Relaxed structures: LaPd3Ge

In LaPd3Ge, a fraction x of the Ge atoms was replaced by Sn. Every composition used one cell of 10 atoms with 2 of these sites, and the atoms and the lattice relaxed.

LaPd3Ge (Imma), relaxed in PBEsol (our DFT code):
{"group": "Imma", "cell": {"a": 5.439, "b": 8.573, "c": 8.337}, "sites": [["Ge", "4a", 0, 0, 0], ["La", "4e", 0, 0.25, 0.474], ["Pd", "4e", 0, 0.25, 0.8466], ["Pd", "8g", 0.25, 0.0129, 0.25]]}

LaPd3Ge (Imma), relaxed in SOGGA (VASP):
{"group": "Imma", "cell": {"a": 5.417, "b": 8.435, "c": 8.362}, "sites": [["Ge", "4a", 0, 0, 0], ["La", "4e", 0, 0.25, 0.4781], ["Pd", "4e", 0, 0.25, 0.8425], ["Pd", "8g", 0.25, 0.0176, 0.25]]}

La2Pd6SnGe (C2/m), relaxed in SOGGA (VASP) (doubtful: it relaxed to a cell whose proportions differ from the given one's by over 8%):
{"group": "C2/m", "cell": {"a": 11.588, "b": 5.494, "c": 7.88, "beta": 130.32}, "sites": [["Ge", "2c", 0, 0, 0.5], ["La", "4i", 0.0016, 0.5, 0.7472], ["Pd", "4i", 0.1808, 0, 0.4345], ["Pd", "8j", 0.2418, 0.2469, 0.794], ["Sn", "2a", 0, 0, 0]]}

La2Pd6SnGe (C2/m), relaxed in r2SCAN (our DFT code):
{"group": "C2/m", "cell": {"a": 11.846, "b": 5.525, "c": 8.631, "beta": 132.17}, "sites": [["Ge", "2d", 0, 0.5, 0.5], ["La", "4i", 0.2459, 0, 0.7745], ["Pd", "4i", 0.2482, 0.5, 0.5901], ["Pd", "8j", 0.0103, 0.2531, 0.7501], ["Sn", "2a", 0, 0, 0]]}

La2Pd6SnGe (C2/m), relaxed in HSE06 (our DFT code):
{"group": "C2/m", "cell": {"a": 11.697, "b": 5.582, "c": 8.59, "beta": 131.97}, "sites": [["Ge", "2d", 0, 0.5, 0.5], ["La", "4i", 0.2478, 0, 0.7699], ["Pd", "4i", 0.2487, 0.5, 0.5892], ["Pd", "8j", 0.017, 0.2536, 0.7562], ["Sn", "2a", 0, 0, 0]]}

LaPd3Sn (Imma), relaxed in r2SCAN (our DFT code):
{"group": "Imma", "cell": {"a": 5.619, "b": 8.384, "c": 8.979}, "sites": [["La", "4e", 0, 0.25, 0.4845], ["Pd", "4e", 0, 0.25, 0.8163], ["Pd", "8g", 0.25, 0.0376, 0.25], ["Sn", "4a", 0, 0, 0]]}

LaPd3Sn (Imma), relaxed in HSE06 (our DFT code):
{"group": "Imma", "cell": {"a": 5.699, "b": 8.23, "c": 8.919}, "sites": [["La", "4e", 0, 0.25, 0.4904], ["Pd", "4e", 0, 0.25, 0.8114], ["Pd", "8g", 0.25, 0.0507, 0.25], ["Sn", "4a", 0, 0, 0]]}
